Relaxed structures: Li2CuSb

A uniaxial stress strained Li2CuSb along [111]. Positive strain is tensile. The atoms and the rest of the lattice relaxed, so that the only stress is the imposed one.

Li2CuSb (F-43m), relaxed in PBEsol (VASP):
{"group": "F-43m", "cell": {"a": 6.254}, "sites": [["Cu", "4a", 0, 0, 0], ["Li", "4b", 0, 0, 0.5], ["Li", "4c", 0.25, 0.25, 0.25], ["Sb", "4d", 0.25, 0.25, 0.75]]}

Li2CuSb (F-43m), -2% uniaxial strain along [111], relaxed in PBEsol (VASP):
{"group": "R3m", "cell": {"a": 4.431, "c": 10.615}, "sites": [["Cu", "3a", 0, 0, 0.0006], ["Li", "3a", 0, 0, 0.2497], ["Li", "3a", 0, 0, 0.4992], ["Sb", "3a", 0, 0, 0.7505]]}

Li2CuSb (F-43m), -1% uniaxial strain along [111], relaxed in PBEsol (VASP):
{"group": "R3m", "cell": {"a": 4.426, "c": 10.724}, "sites": [["Cu", "3a", 0, 0, 0.0002], ["Li", "3a", 0, 0, 0.2498], ["Li", "3a", 0, 0, 0.4997], ["Sb", "3a", 0, 0, 0.7503]]}

Li2CuSb (F-43m), +1% uniaxial strain along [111], relaxed in PBEsol (VASP):
{"group": "R3m", "cell": {"a": 4.418, "c": 10.94}, "sites": [["Cu", "3a", 0, 0, 0.9999], ["Li", "3a", 0, 0, 0.2503], ["Li", "3a", 0, 0, 0.5002], ["Sb", "3a", 0, 0, 0.7496]]}

Li2CuSb (F-43m), +2% uniaxial strain along [111], relaxed in PBEsol (VASP):
{"group": "R3m", "cell": {"a": 4.414, "c": 11.049}, "sites": [["Cu", "3a", 0, 0, 0.9999], ["Li", "3a", 0, 0, 0.4997], ["Li", "3a", 0, 0, 0.7494], ["Sb", "3a", 0, 0, 0.251]]}

Li2CuSb (F-43m), +2% uniaxial strain along [111], other dimensions held, relaxed in PBEsol (VASP):
{"group": "R3m", "cell": {"a": 4.422, "c": 11.049}, "sites": [["Cu", "3a", 0, 0, 0.0001], ["Li", "3a", 0, 0, 0.2505], ["Li", "3a", 0, 0, 0.5003], ["Sb", "3a", 0, 0, 0.7491]]}
